Relaxed structures: Sc2ZrCo3

In Sc2ZrCo3, one Co atom in 18 (next to 4 Sc and 4 Zr) was replaced by Mn, Ni or Ir. All runs used one cell of 36 atoms, in which the atoms and the lattice relaxed.

Sc2ZrCo3 (P-3m1), spin-polarized, relaxed in PBEsol:
{"group": "P-3m1", "cell": {"a": 4.391, "c": 10.743}, "sites": [["Co", "2c", 0, 0, 0.252], ["Co", "2d", "1/3", "2/3", 0.0865], ["Co", "2d", "1/3", "2/3", 0.5842], ["Sc", "1a", 0, 0, 0], ["Sc", "1b", 0, 0, 0.5], ["Sc", "2d", "1/3", "2/3", 0.8382], ["Zr", "2d", "1/3", "2/3", 0.3315]]}

Mn substituting for Co (next to 4 Sc and 4 Zr) in Sc2ZrCo3 (P-3m1), 1 in 18, spin-polarized, relaxed in PBEsol:
{"group": "P31m", "cell": {"a": 7.598, "c": 10.733}, "sites": [["Co", "1a", 0, 0, 0.0867], ["Co", "2b", "1/3", "2/3", 0.0863], ["Co", "2b", "1/3", "2/3", 0.5839], ["Co", "3c", 0, 0.3334, 0.7485], ["Co", "3c", 0, 0.3352, 0.2516], ["Co", "3c", 0, 0.6654, 0.9144], ["Co", "3c", 0, 0.6673, 0.4152], ["Mn", "1a", 0, 0, 0.5835], ["Sc", "1a", 0, 0, 0.838], ["Sc", "2b", "1/3", "2/3", 0.8375], ["Sc", "3c", 0, 0.3335, 0], ["Sc", "3c", 0, 0.3338, 0.5003], ["Sc", "3c", 0, 0.6674, 0.162], ["Zr", "1a", 0, 0, 0.3337], ["Zr", "2b", "1/3", "2/3", 0.3315], ["Zr", "3c", 0, 0.6696, 0.6677]]}

Mn substituting for Co (next to 4 Sc and 4 Zr) in Sc2ZrCo3 (P-3m1), 1 in 18, spin-polarized, relaxed in r2SCAN (doubtful):
{"group": "P31m", "cell": {"a": 7.775, "c": 10.997}, "sites": [["Co", "1a", 0, 0, 0.0862], ["Co", "2b", "1/3", "2/3", 0.086], ["Co", "2b", "1/3", "2/3", 0.5836], ["Co", "3c", 0, 0.327, 0.7456], ["Co", "3c", 0, 0.334, 0.2509], ["Co", "3c", 0, 0.6661, 0.9151], ["Co", "3c", 0, 0.6718, 0.4177], ["Mn", "1a", 0, 0, 0.5861], ["Sc", "1a", 0, 0, 0.8435], ["Sc", "2b", "1/3", "2/3", 0.8395], ["Sc", "3c", 0, 0.3341, 0.0005], ["Sc", "3c", 0, 0.3399, 0.497], ["Sc", "3c", 0, 0.6657, 0.1621], ["Zr", "1a", 0, 0, 0.3259], ["Zr", "2b", "1/3", "2/3", 0.3301], ["Zr", "3c", 0, 0.6578, 0.671]]}

Ni substituting for Co (next to 4 Sc and 4 Zr) in Sc2ZrCo3 (P-3m1), 1 in 18, spin-polarized, relaxed in PBEsol:
{"group": "P31m", "cell": {"a": 7.609, "c": 10.746}, "sites": [["Co", "1a", 0, 0, 0.0867], ["Co", "2b", "1/3", "2/3", 0.0864], ["Co", "2b", "1/3", "2/3", 0.5843], ["Co", "3c", 0, 0.3326, 0.2518], ["Co", "3c", 0, 0.334, 0.7482], ["Co", "3c", 0, 0.6656, 0.4153], ["Co", "3c", 0, 0.6673, 0.9135], ["Ni", "1a", 0, 0, 0.5857], ["Sc", "1a", 0, 0, 0.8392], ["Sc", "2b", "1/3", "2/3", 0.8386], ["Sc", "3c", 0, 0.3334, 0.0001], ["Sc", "3c", 0, 0.3339, 0.4995], ["Sc", "3c", 0, 0.6665, 0.1617], ["Zr", "1a", 0, 0, 0.3302], ["Zr", "2b", "1/3", "2/3", 0.3312], ["Zr", "3c", 0, 0.6648, 0.6691]]}

Ni substituting for Co (next to 4 Sc and 4 Zr) in Sc2ZrCo3 (P-3m1), 1 in 18, spin-polarized, relaxed in r2SCAN (doubtful):
{"group": "P31m", "cell": {"a": 7.75, "c": 10.957}, "sites": [["Co", "1a", 0, 0, 0.086], ["Co", "2b", "1/3", "2/3", 0.0859], ["Co", "2b", "1/3", "2/3", 0.584], ["Co", "3c", 0, 0.3328, 0.7475], ["Co", "3c", 0, 0.3328, 0.2523], ["Co", "3c", 0, 0.6671, 0.9137], ["Co", "3c", 0, 0.6671, 0.4164], ["Ni", "1a", 0, 0, 0.5844], ["Sc", "1a", 0, 0, 0.8392], ["Sc", "2b", "1/3", "2/3", 0.8382], ["Sc", "3c", 0, 0.3335, 0.0001], ["Sc", "3c", 0, 0.3352, 0.4991], ["Sc", "3c", 0, 0.6661, 0.1623], ["Zr", "1a", 0, 0, 0.3294], ["Zr", "2b", "1/3", "2/3", 0.3313], ["Zr", "3c", 0, 0.6637, 0.6692]]}

Ir substituting for Co (next to 4 Sc and 4 Zr) in Sc2ZrCo3 (P-3m1), 1 in 18, spin-polarized, relaxed in PBEsol:
{"group": "P31m", "cell": {"a": 7.628, "c": 10.775}, "sites": [["Co", "1a", 0, 0, 0.0856], ["Co", "2b", "1/3", "2/3", 0.0867], ["Co", "2b", "1/3", "2/3", 0.5842], ["Co", "3c", 0, 0.331, 0.7482], ["Co", "3c", 0, 0.3338, 0.2518], ["Co", "3c", 0, 0.6663, 0.9138], ["Co", "3c", 0, 0.6679, 0.4156], ["Ir", "1a", 0, 0, 0.584], ["Sc", "1a", 0, 0, 0.8406], ["Sc", "2b", "1/3", "2/3", 0.8398], ["Sc", "3c", 0, 0.3334, 0.0004], ["Sc", "3c", 0, 0.3365, 0.4984], ["Sc", "3c", 0, 0.666, 0.1614], ["Zr", "1a", 0, 0, 0.3272], ["Zr", "2b", "1/3", "2/3", 0.3306], ["Zr", "3c", 0, 0.661, 0.6703]]}

Ir substituting for Co (next to 4 Sc and 4 Zr) in Sc2ZrCo3 (P-3m1), 1 in 18, spin-polarized, relaxed in r2SCAN:
{"group": "P31m", "cell": {"a": 7.762, "c": 10.968}, "sites": [["Co", "1a", 0, 0, 0.0854], ["Co", "2b", "1/3", "2/3", 0.0861], ["Co", "2b", "1/3", "2/3", 0.584], ["Co", "3c", 0, 0.3318, 0.7482], ["Co", "3c", 0, 0.3335, 0.252], ["Co", "3c", 0, 0.6666, 0.9141], ["Co", "3c", 0, 0.6676, 0.416], ["Ir", "1a", 0, 0, 0.5837], ["Sc", "1a", 0, 0, 0.8396], ["Sc", "2b", "1/3", "2/3", 0.8388], ["Sc", "3c", 0, 0.3335, 0.0002], ["Sc", "3c", 0, 0.336, 0.4987], ["Sc", "3c", 0, 0.6661, 0.1622], ["Zr", "1a", 0, 0, 0.3286], ["Zr", "2b", "1/3", "2/3", 0.3311], ["Zr", "3c", 0, 0.6626, 0.6696]]}
